Crystal record: YTaAl4 (F-43m)

This crystal was derived from ScTaAl4 (F-43m) by replacing Sc by Y.

The geometry is from r2SCAN (our DFT code, 500 eV cutoff) under symmetry constraints. Single-point runs followed with the hybrid HSE06 (our DFT code). Values from PBEsol (our DFT code) and the machine-learned potential PET-MAD-S 1.6 follow a separate relaxation.

Computing times, on virtual CPUs of a shared AMD EPYC server
Method | k-points | One run
r2SCAN (our DFT code) | 9×9×9 | 20 s on 1 CPU
r2SCAN (VASP) | 9×9×9 | not given
PBEsol (our DFT code) | 9×9×9 | 14 s on 1 CPU
SCAN (VASP) | 9×9×9 | not given
HSE06 (our DFT code) | 7×7×7 | 56 s on 2 CPUs
HISS (our DFT code) | 7×7×7 | 64 s on 2 CPUs
PET-MAD-S 1.6 | n/a | under 1 s on 1 CPU
One run is the wall time to compute the 6-atom cell from scratch, at fixed geometry with those k-points, plus any analysis of its bands, orbitals and charges, which differs between methods.

HSE06 tends to make a metal's bands too wide and its moments too large, so a GGA is often nearer to measurement. The density of states is a broadened average over interpolated bands, and can be 20% or more from the value at the Fermi level itself.

Property | Method and value
Formation energy (eV/atom) | r2SCAN gives −0.361, PBEsol gives −0.313, PET-MAD-S 1.6 gives −0.347
Volume per atom (Å³) | r2SCAN gives 17.67, PBEsol gives 17.44, PET-MAD-S 1.6 gives 17.42
Bulk modulus (GPa) | PBEsol gives 116, PET-MAD-S 1.6 gives 108
Density of states at E_F (states/eV per atom) | r2SCAN gives 0.27, HSE06 gives 0.18, PBEsol gives 0.32
Shear modulus (GPa) | PBEsol gives 79, PET-MAD-S 1.6 gives 78
Debye temperature from elasticity (K) | PBEsol gives 462, PET-MAD-S 1.6 gives 457
Highest phonon at Γ (cm⁻¹) | PBEsol gives 480, PET-MAD-S 1.6 gives 498

It has no band gap in r2SCAN, and the states at the Fermi level are mainly Ta d and Y d. It has none in HSE06 or HISS either.

At 0 K, PBEsol finds no imaginary vibration in a supercell of 48 atoms.

Cubic, F-43m (No. 216), with a = 7.513 Å
Al 16e (0.124, 0.124, 0.624)
Y 4a (0, 0, 0)
Ta 4c (1/4, 1/4, 1/4)